Relaxed structures: InSe

A uniaxial stress strained InSe along [0001]. Positive strain is tensile. The atoms and the rest of the lattice relaxed, so that the only stress is the imposed one.

InSe (P-6m2), -1% uniaxial strain along [0001], relaxed in HSE06+D3 (VASP):
{"group": "P-6m2", "cell": {"a": 4.033, "c": 16.951}, "sites": [["In", "2g", 0, 0, 0.0822], ["In", "2h", "1/3", "2/3", 0.4178], ["Se", "2g", 0, 0, 0.3445], ["Se", "2i", "2/3", "1/3", 0.1556]]}

InSe (P-6m2), -1% uniaxial strain along [0001], relaxed in rev-vdW-DF2 (VASP):
{"group": "P-6m2", "cell": {"a": 4.064, "c": 16.597}, "sites": [["In", "2g", 0, 0, 0.0844], ["In", "2h", "1/3", "2/3", 0.4156], ["Se", "2g", 0, 0, 0.3385], ["Se", "2i", "2/3", "1/3", 0.1617]]}

InSe (P-6m2), -1% uniaxial strain along [0001], relaxed in r2SCAN+D3(BJ) (VASP):
{"group": "P-6m2", "cell": {"a": 4.029, "c": 16.686}, "sites": [["In", "2g", 0, 0, 0.0834], ["In", "2h", "1/3", "2/3", 0.4166], ["Se", "2g", 0, 0, 0.3413], ["Se", "2i", "2/3", "1/3", 0.1587]]}

InSe (P-6m2), -2% uniaxial strain along [0001], relaxed in HSE06+D3 (VASP):
{"group": "P-6m2", "cell": {"a": 4.037, "c": 16.78}, "sites": [["In", "2g", 0, 0, 0.0829], ["In", "2h", "1/3", "2/3", 0.4171], ["Se", "2g", 0, 0, 0.3433], ["Se", "2i", "2/3", "1/3", 0.1568]]}

InSe (P-6m2), -2% uniaxial strain along [0001], relaxed in rev-vdW-DF2 (VASP):
{"group": "P-6m2", "cell": {"a": 4.073, "c": 16.429}, "sites": [["In", "2g", 0, 0, 0.0851], ["In", "2h", "1/3", "2/3", 0.4149], ["Se", "2g", 0, 0, 0.3375], ["Se", "2i", "2/3", "1/3", 0.1626]]}

InSe (P-6m2), -2% uniaxial strain along [0001], relaxed in r2SCAN+D3(BJ) (VASP):
{"group": "P-6m2", "cell": {"a": 4.036, "c": 16.518}, "sites": [["In", "2g", 0, 0, 0.0841], ["In", "2h", "1/3", "2/3", 0.4159], ["Se", "2g", 0, 0, 0.3403], ["Se", "2i", "2/3", "1/3", 0.1598]]}

InSe (P-6m2), -3% uniaxial strain along [0001], relaxed in HSE06+D3 (VASP):
{"group": "P-6m2", "cell": {"a": 4.042, "c": 16.609}, "sites": [["In", "2g", 0, 0, 0.0837], ["In", "2h", "1/3", "2/3", 0.4163], ["Se", "2g", 0, 0, 0.3422], ["Se", "2i", "2/3", "1/3", 0.1579]]}

InSe (P-6m2), -3% uniaxial strain along [0001], relaxed in rev-vdW-DF2 (VASP):
{"group": "P-6m2", "cell": {"a": 4.084, "c": 16.261}, "sites": [["In", "2g", 0, 0, 0.0859], ["In", "2h", "1/3", "2/3", 0.4142], ["Se", "2g", 0, 0, 0.3367], ["Se", "2i", "2/3", "1/3", 0.1635]]}

InSe (P-6m2), -3% uniaxial strain along [0001], relaxed in r2SCAN+D3(BJ) (VASP):
{"group": "P-6m2", "cell": {"a": 4.043, "c": 16.349}, "sites": [["In", "2g", 0, 0, 0.0848], ["In", "2h", "1/3", "2/3", 0.4153], ["Se", "2g", 0, 0, 0.3393], ["Se", "2i", "2/3", "1/3", 0.1607]]}

InSe (P-6m2), -3% uniaxial strain along [0001], relaxed in LDA (Quantum ESPRESSO):
{"group": "P-6m2", "cell": {"a": 3.999, "c": 15.736}, "sites": [["In", "2g", 0, 0, 0.0866], ["In", "2h", "1/3", "2/3", 0.4134], ["Se", "2g", 0, 0, 0.3347], ["Se", "2i", "2/3", "1/3", 0.1655]]}

InSe (P-6m2), -3% uniaxial strain along [0001], other dimensions held, relaxed in HSE06+D3 (VASP):
{"group": "P-6m2", "cell": {"a": 4.028, "c": 16.609}, "sites": [["In", "2g", 0, 0, 0.0836], ["In", "2h", "1/3", "2/3", 0.4164], ["Se", "2g", 0, 0, 0.3418], ["Se", "2i", "2/3", "1/3", 0.1583]]}

InSe (P-6m2), -3% uniaxial strain along [0001], other dimensions held, relaxed in rev-vdW-DF2 (VASP):
{"group": "P-6m2", "cell": {"a": 4.058, "c": 16.261}, "sites": [["In", "2g", 0, 0, 0.0856], ["In", "2h", "1/3", "2/3", 0.4144], ["Se", "2g", 0, 0, 0.3361], ["Se", "2i", "2/3", "1/3", 0.1641]]}

InSe (P-6m2), -3% uniaxial strain along [0001], other dimensions held, relaxed in r2SCAN+D3(BJ) (VASP):
{"group": "P-6m2", "cell": {"a": 4.024, "c": 16.349}, "sites": [["In", "2g", 0, 0, 0.0847], ["In", "2h", "1/3", "2/3", 0.4154], ["Se", "2g", 0, 0, 0.3389], ["Se", "2i", "2/3", "1/3", 0.1612]]}
